Ti3Ni2Si4 (C2/m)

The starting structure is a calculated one from the Alexandria database (agm003337849).

We optimised the atoms and lattice with plane-wave r2SCAN in our DFT code, keeping the symmetry. We then ran the hybrid HSE06 (our DFT code) on the result. For comparison we relaxed it with PBEsol (our DFT code).

Computing times, on virtual CPUs of a shared AMD EPYC server
Method | k-points | One run
r2SCAN (our DFT code) | 9×9×5 | 62 s on 1 CPU
r2SCAN (VASP) | 9×9×5 | not given
PBEsol (our DFT code) | 9×9×5 | 44 s on 1 CPU
v2-sregTM (VASP) | 9×9×5 | not given
r2SCAN+rVV10 (our DFT code) | 9×9×5 | 47 s on 1 CPU
HSE06 (our DFT code) | 9×9×5 | 51 s on 8 CPUs
One run is the wall time to compute the 9-atom cell from scratch, at fixed geometry with those k-points, plus any analysis of its bands, orbitals and charges, which differs between methods.

The properties listed below are for a state with no moment on Ni. HSE06 tends to make a metal's bands too wide and its moments too large, so a GGA is often nearer to measurement. The density of states is a broadened average over interpolated bands, and can be 20% or more from the value at the Fermi level itself.

Property | r2SCAN | HSE06 | PBEsol
Formation energy (eV/atom) | −0.715 | n/a | −0.775
Volume per atom (Å³) | 13.53 | n/a | 13.34
Bulk modulus (GPa) | n/a | n/a | 166
Density of states at E_F (states/eV per atom) | 0.47 | 0.32 | 0.45
Shear modulus (GPa) | n/a | n/a | 78

It has no band gap in r2SCAN, and the states at the Fermi level are mainly Ti d. It has none in HSE06 either.

At 0 K, PBEsol finds no imaginary vibration at the zone centre.

The crystal is monoclinic (C2/m). Its primitive cell in JSON:
{"lattice_angstrom": [[4.6365, -1.9187, 0.0215], [4.6365, 1.9187, 0.0215], [-2.6987, 0.0, 6.8324]], "species": ["Si", "Si", "Si", "Si", "Ti", "Ti", "Ti", "Ni", "Ni"], "fractional": [[0.0874, 0.0874, 0.4104], [0.9126, 0.9126, 0.5896], [0.282, 0.282, 0.9331], [0.718, 0.718, 0.0669], [0.0, 0.0, 0.0], [0.368, 0.368, 0.3091], [0.632, 0.632, 0.6909], [0.3312, 0.3312, 0.6653], [0.6688, 0.6688, 0.3347]]}